Relaxed structures: PbTi2SnO6

In PbTi2SnO6, every Ti atom was replaced by Al, V or Fe. Each began in the structure of PbTi2SnO6, and the atoms and the lattice relaxed within its symmetry.

PbAl2SnO6 (Fm-3m), held on the lattice of PbTi2SnO6, relaxed in PBEsol (VASP):
{"group": "Fm-3m", "cell": {"a": 7.823}, "sites": [["Al", "8c", 0.25, 0.25, 0.25], ["O", "24d", 0, 0.25, 0.25], ["Pb", "4a", 0, 0, 0], ["Sn", "4b", 0, 0, 0.5]]}
